Relaxed structures: TiPt3Si4

In TiPt3Si4, every Ti atom was replaced by Hf or W. Each began in the structure of TiPt3Si4, and the atoms and the lattice relaxed within its symmetry.

TiPt3Si4 (Pm), relaxed in r2SCAN+rVV10 (VASP):
{"group": "Pm", "cell": {"a": 5.537, "b": 3.557, "c": 6.178, "beta": 90.26}, "sites": [["Pt", "1a", 0.9985, 0, 0.7891], ["Pt", "1b", 0.4983, 0.5, 0.3237], ["Pt", "1b", 0.993, 0.5, 0.1938], ["Si", "1a", 0.1775, 0, 0.4133], ["Si", "1a", 0.6654, 0, 0.0758], ["Si", "1b", 0.3247, 0.5, 0.9379], ["Si", "1b", 0.836, 0.5, 0.5721], ["Ti", "1a", 0.5067, 0, 0.6944]]}

HfPt3Si4 (Pm), relaxed in PBE (VASP):
{"group": "Pm", "cell": {"a": 5.707, "b": 3.651, "c": 6.258, "beta": 90.56}, "sites": [["Hf", "1a", 0.5088, 0, 0.6898], ["Pt", "1a", 0.9992, 0, 0.7889], ["Pt", "1b", 0.4998, 0.5, 0.3243], ["Pt", "1b", 0.9881, 0.5, 0.1923], ["Si", "1a", 0.1691, 0, 0.4014], ["Si", "1a", 0.671, 0, 0.0886], ["Si", "1b", 0.3147, 0.5, 0.9454], ["Si", "1b", 0.8494, 0.5, 0.5693]]}

HfPt3Si4 (Pm), relaxed in r2SCAN+rVV10 (VASP):
{"group": "Pm", "cell": {"a": 5.659, "b": 3.622, "c": 6.221, "beta": 90.54}, "sites": [["Hf", "1a", 0.5079, 0, 0.6902], ["Pt", "1a", 0.9983, 0, 0.7875], ["Pt", "1b", 0.4999, 0.5, 0.3252], ["Pt", "1b", 0.9884, 0.5, 0.1917], ["Si", "1a", 0.1678, 0, 0.4023], ["Si", "1a", 0.6708, 0, 0.0879], ["Si", "1b", 0.3167, 0.5, 0.9475], ["Si", "1b", 0.8501, 0.5, 0.5678]]}

WPt3Si4 (Pm), relaxed in PBE (VASP):
{"group": "Pm", "cell": {"a": 5.676, "b": 3.421, "c": 6.3, "beta": 90.61}, "sites": [["Pt", "1a", 0.003, 0, 0.1991], ["Pt", "1b", 0.0007, 0.5, 0.7938], ["Pt", "1b", 0.5025, 0.5, 0.6976], ["Si", "1a", 0.183, 0, 0.5709], ["Si", "1a", 0.6671, 0, 0.9382], ["Si", "1b", 0.3217, 0.5, 0.0661], ["Si", "1b", 0.8156, 0.5, 0.4252], ["W", "1a", 0.5064, 0, 0.3091]]}

WPt3Si4 (Pm), relaxed in r2SCAN+rVV10 (VASP):
{"group": "Pm", "cell": {"a": 5.627, "b": 3.401, "c": 6.245, "beta": 90.64}, "sites": [["Pt", "1a", 0.0033, 0, 0.1992], ["Pt", "1b", 0.0007, 0.5, 0.7939], ["Pt", "1b", 0.5022, 0.5, 0.6975], ["Si", "1a", 0.1823, 0, 0.5706], ["Si", "1a", 0.6666, 0, 0.9384], ["Si", "1b", 0.3227, 0.5, 0.066], ["Si", "1b", 0.8155, 0.5, 0.4248], ["W", "1a", 0.5067, 0, 0.3096]]}
